Relaxed structures: Nb3Cu2

Films of Nb3Cu2 with (110) faces were cut to different thicknesses. Each has the bulk's composition, and bare surfaces. The in-plane lattice was held at the bulk's, and all atoms relaxed.

The (110) surface of Nb3Cu2 (I4/mmm), 4.6 Å film, relaxed in r2SCAN (VASP):
10
Lattice="7.6148 -0.0042 0 -1.4134 4.4231 0 0 0 15.303" pbc="T T F"
Nb -0.707 2.212 6.54
Nb 1.426 0.456 6.578
Cu 4.064 1.299 6.571
Cu 2.137 3.12 6.571
Nb 4.775 3.963 6.578
Cu 2.844 0.909 8.732
Nb 5.482 1.752 8.725
Nb 0.719 2.667 8.725
Cu 3.358 3.51 8.732
Nb 0 0 8.763

The (110) surface of Nb3Cu2 (I4/mmm), 4.6 Å film, relaxed in PBEsol (GPAW):
10
Lattice="7.5567 -0.0057 0 -1.4035 4.3923 0 0 0 15.303" pbc="T T F"
Nb -0.702 2.196 6.544
Nb 1.423 0.455 6.596
Cu 4.033 1.289 6.557
Cu 2.12 3.098 6.557
Nb 4.731 3.932 6.596
Cu 2.822 0.902 8.746
Nb 5.432 1.736 8.707
Nb 0.721 2.651 8.707
Cu 3.332 3.485 8.746
Nb 0 0 8.759

The (110) surface of Nb3Cu2 (I4/mmm), 6.9 Å film, relaxed in r2SCAN (VASP):
15
Lattice="7.6148 -0.0042 0 -1.4134 4.4231 0 0 0 17.606" pbc="T T F"
Nb 1.407 0.45 6.522
Nb -0.707 2.212 6.469
Nb 4.794 3.969 6.522
Cu 4.04 1.291 6.616
Cu 2.162 3.128 6.616
Nb 0 0 8.803
Cu 2.816 0.9 8.803
Nb 5.417 1.731 8.803
Nb 0.784 2.688 8.803
Cu 3.385 3.519 8.803
Cu 4.04 1.291 10.99
Cu 2.162 3.128 10.99
Nb 1.407 0.45 11.084
Nb -0.707 2.212 11.137
Nb 4.794 3.969 11.084

The (110) surface of Nb3Cu2 (I4/mmm), 6.9 Å film, relaxed in PBEsol (GPAW):
15
Lattice="7.5567 -0.0057 0 -1.4035 4.3923 0 0 0 17.606" pbc="T T F"
Nb 1.395 0.446 6.542
Nb -0.702 2.196 6.5
Nb 4.759 3.941 6.542
Cu 4.011 1.282 6.615
Cu 2.142 3.105 6.615
Nb 0 0 8.803
Cu 2.793 0.893 8.803
Nb 5.377 1.718 8.803
Nb 0.777 2.669 8.803
Cu 3.36 3.494 8.803
Cu 4.011 1.282 10.991
Cu 2.142 3.105 10.991
Nb 1.395 0.446 11.064
Nb -0.702 2.196 11.106
Nb 4.759 3.941 11.064

The (110) surface of Nb3Cu2 (I4/mmm), 9.2 Å film, relaxed in r2SCAN (VASP):
20
Lattice="7.6148 -0.0042 0 -1.4134 4.4231 0 0 0 19.909" pbc="T T F"
Nb 1.414 0.452 6.527
Nb -0.707 2.212 6.472
Nb 4.788 3.967 6.527
Cu 4.031 1.288 6.587
Cu 2.17 3.131 6.587
Nb 0 0 8.803
Cu 2.838 0.907 8.831
Nb 5.421 1.732 8.755
Nb 0.78 2.687 8.755
Cu 3.364 3.512 8.831
Cu 4.07 1.301 11.078
Nb -0.707 2.212 11.106
Cu 2.131 3.118 11.078
Nb 1.487 0.475 11.154
Nb 4.715 3.944 11.154
Cu 2.877 0.919 13.322
Cu 3.324 3.5 13.322
Nb 0 0 13.437
Nb 5.494 1.756 13.382
Nb 0.707 2.663 13.382

The (110) surface of Nb3Cu2 (I4/mmm), 9.2 Å film, relaxed in PBEsol (GPAW):
20
Lattice="7.5567 -0.0057 0 -1.4035 4.3923 0 0 0 19.909" pbc="T T F"
Nb -0.702 2.196 6.507
Nb 1.402 0.448 6.558
Cu 4.005 1.28 6.601
Cu 2.148 3.107 6.601
Nb 4.751 3.939 6.558
Nb 0 0 8.816
Cu 2.814 0.899 8.841
Nb 5.384 1.72 8.768
Nb 0.769 2.666 8.768
Cu 3.339 3.487 8.841
Nb 1.471 0.47 11.141
Cu 4.041 1.291 11.068
Nb -0.702 2.196 11.093
Cu 2.112 3.095 11.068
Nb 4.683 3.917 11.141
Cu 2.85 0.911 13.308
Cu 3.304 3.476 13.308
Nb 0 0 13.402
Nb 5.453 1.742 13.351
Nb 0.7 2.644 13.351
